Crystal record: BaCuCrTe3 (P21/m)

The starting structure is a calculated one from the Alexandria database (agm005034756).

Method
Our DFT code relaxed the cell in r2SCAN, with our DFT code's soft PAW datasets, plane waves to 500 eV, Gaussian smearing of 0.02 eV. A copy was also relaxed with PBEsol (our DFT code) and the machine-learned potential MACE-MPA-0.

Computing times, on virtual CPUs of a shared AMD EPYC server
Method | k-points | One run
r2SCAN (our DFT code) | 3×6×3 | 2.1 min on 2 CPUs
r2SCAN (VASP) | 3×6×3 | not given
PBEsol (our DFT code) | 3×6×3 | 67 s on 2 CPUs
MS1 (VASP) | 3×6×3 | not given
r2SCAN+rVV10 (our DFT code) | 3×6×3 | 56 s on 2 CPUs
HISS (our DFT code) | 2×4×2 | 3.1 min on 2 CPUs
HSE06 (our DFT code) | 2×4×2 | 3.4 min on 2 CPUs
MACE-MPA-0 | n/a | under 1 s on 1 CPU
PBEsol+DMFT (w2dynamics) | 8×4×4 | not given
One run is the wall time to compute the 12-atom cell from scratch, at fixed geometry with those k-points, plus any analysis of its bands, orbitals and charges, which differs between methods. DMFT's k-points and times are for primitive cells, which can have fewer atoms, and one run covers its bands and all the iterations of its loop.

Bulk BaCuCrTe3 was computed with parallel spins. At its relaxed geometry under PBEsol, the lower of two antiparallel starts ends within 15 meV per magnetic atom, so the true order is left open.

Structure
data_BaCuCrTe3
_symmetry_space_group_name_H-M 'P21/m'
_symmetry_Int_Tables_number 11
_cell_length_a 8.757
_cell_length_b 4.26
_cell_length_c 9.644
_cell_angle_alpha 90
_cell_angle_beta 105.91
_cell_angle_gamma 90
loop_
_atom_site_label
_atom_site_fract_x
_atom_site_fract_y
_atom_site_fract_z
Cr1 0.3328 0.25 0.85
Cu1 0.0661 0.75 0.5749
Te1 0.8725 0.25 0.1356
Te2 0.4582 0.25 0.145
Te3 0.2411 0.25 0.5494
Ba1 0.1953 0.75 0.2583

Cr has 6 Te at 2.75 to 2.82 Å.

Properties
Property | r2SCAN | PBEsol | MACE-MPA-0
Formation energy (eV/atom) | −0.894 | −0.644 | −0.690
Spin moment per atom (μB) | 0.50 | 0.49 | n/a
Volume per atom (Å³) | 28.83 | 26.99 | 29.23
Bulk modulus (GPa) | n/a | 40 | 34
Shear modulus (GPa) | n/a | 21 | 19

It has no band gap in r2SCAN. Dynamical mean-field theory (PBEsol+DMFT in w2dynamics; U = 4.5 eV and J = 0.7 eV on Cr d; a static U of 2 eV on Te p) describes the paramagnet at 600 K. Such results depend on U and J, and a gap is typically 0.6 eV off. The paramagnet is an insulator, whose states are 9% Cr d just below the gap and 41% just above. It has a gap of about 0.2 eV and unscreened d moments of up to 3.4 μB.

Stability
At 0 K, PBEsol finds no imaginary vibration at the zone centre.